Computed properties of In4AlPAs4 (Imm2)

This crystal was derived from Ga4AlPAs4 (Imm2; itself made from GaAs by substitution) by replacing Ga by In.

We optimised the atoms and lattice with plane-wave r2SCAN in VASP, keeping the symmetry. We then ran the hybrid r2SCANh (VASP) on the result. For comparison we relaxed it with PBEsol (VASP) and the machine-learned potential PET-OMat-S.

Computing times, on virtual CPUs of a shared Intel Xeon server
Method | k-points | One run
r2SCAN (VASP) | 6×6×6 | 3.3 min on 4 CPUs
PBEsol (VASP) | 6×6×6 | 4.2 min on 1 CPU
LAK (VASP) | 6×6×6 | 8.9 min on 2 CPUs
r2SCANh (VASP) | 3×3×3 | 3.7 min on 8 CPUs
PET-OMat-S | n/a | under 1 s on 1 CPU
One run is the wall time to compute the 10-atom cell from scratch, at fixed geometry with those k-points, plus any analysis of its bands, orbitals and charges, which differs between methods.

The formation energy's elemental references include orthorhombic P.

The crystal is orthorhombic, Imm2 (No. 44), with a = 4.217 Å, b = 21.195 Å, c = 5.965 Å. Its sites are Al 2a (0, 0, 0.991); P 2b (0, 1/2, 0.281); In 4d (0, 0.1976, 0.003), 4d (0, 0.4064, 0.004); As 4d (0, 0.0924, 0.240), 4d (0, 0.3016, 0.242). Al has 2 As at 2.46 and 2 P at 2.45 Å.

Property | Method and value
Band gap (eV) | r2SCAN gives 0.57, r2SCANh gives 1.03, PBEsol gives 0.08
Formation energy (eV/atom) | r2SCAN gives −0.431, PBEsol gives −0.241, PET-OMat-S gives −0.278
Volume per atom (Å³) | r2SCAN gives 26.66, PBEsol gives 26.45, PET-OMat-S gives 27.59
Bulk modulus (GPa) | PET-OMat-S gives 53
Harmonic-mean electron mass (m_e) | r2SCAN gives 0.049
Harmonic-mean hole mass (m_e) | r2SCAN gives 0.34

In r2SCAN the gap is nearly direct; the valence edge is mainly As p; the conduction edge is mainly In s and As s. The tight-binding model GFN1-xTB has no result, as it failed a test of convergence.

At 0 K, PET-OMat-S finds no imaginary vibration in a supercell of 80 atoms.